Ge3SnS2Se2 (Pmmm)

Ge3SnS2Se2 was modelled from Pb3SnS2Se2 (Pmmm; itself made from PbSe by substitution) by replacing Pb by Ge.

Structure relaxed by r2SCAN in our DFT code. Relaxed separately: PBE (our DFT code) and the machine-learned potential MACE-MPA-0.

Computing times, on virtual CPUs of a shared Intel Xeon (Granite Rapids) server
Method | k-points | One run
r2SCAN (our DFT code) | 11×8×5 | 2.9 min on 2 CPUs
r2SCAN (VASP) | 11×8×5 | not given
PBE (our DFT code) | 11×8×5 | 2.9 min on 1 CPU
MACE-MPA-0 | n/a | under 1 s on 1 CPU
One run is the wall time to compute the 8-atom cell from scratch, at fixed geometry with those k-points, plus any analysis of its bands, orbitals and charges, which differs between methods.

A machine-learned potential finds that this structure, once disturbed, distorts and gains at least 36 meV per atom. The formation energy's elemental references include the S8 molecule.

The crystal is orthorhombic (Pmmm). Its primitive cell in JSON:
{"lattice_angstrom": [[3.9586, 0.0, 0.0], [0.0, 5.6525, 0.0], [0.0, 0.0, 7.9394]], "species": ["S", "S", "Se", "Se", "Sn", "Ge", "Ge", "Ge"], "fractional": [[0.5, 0.0, 0.763], [0.5, 0.0, 0.237], [0.0, 0.5, 0.0], [0.0, 0.5, 0.5], [0.0, 0.0, 0.5], [0.0, 0.0, 0.0], [0.5, 0.5, 0.7544], [0.5, 0.5, 0.2456]]}

Sn has 4 S at 2.88 and 2 Se at 2.83 Å.

Property | r2SCAN | PBE | MACE-MPA-0
Formation energy (eV/atom) | −0.185 | −0.240 | −0.248
Volume per atom (Å³) | 22.21 | 22.71 | 22.73

It has no band gap in r2SCAN.

At 0 K, MACE-MPA-0 finds it unstable, with imaginary vibration at the zone centre (down to 124i cm⁻¹).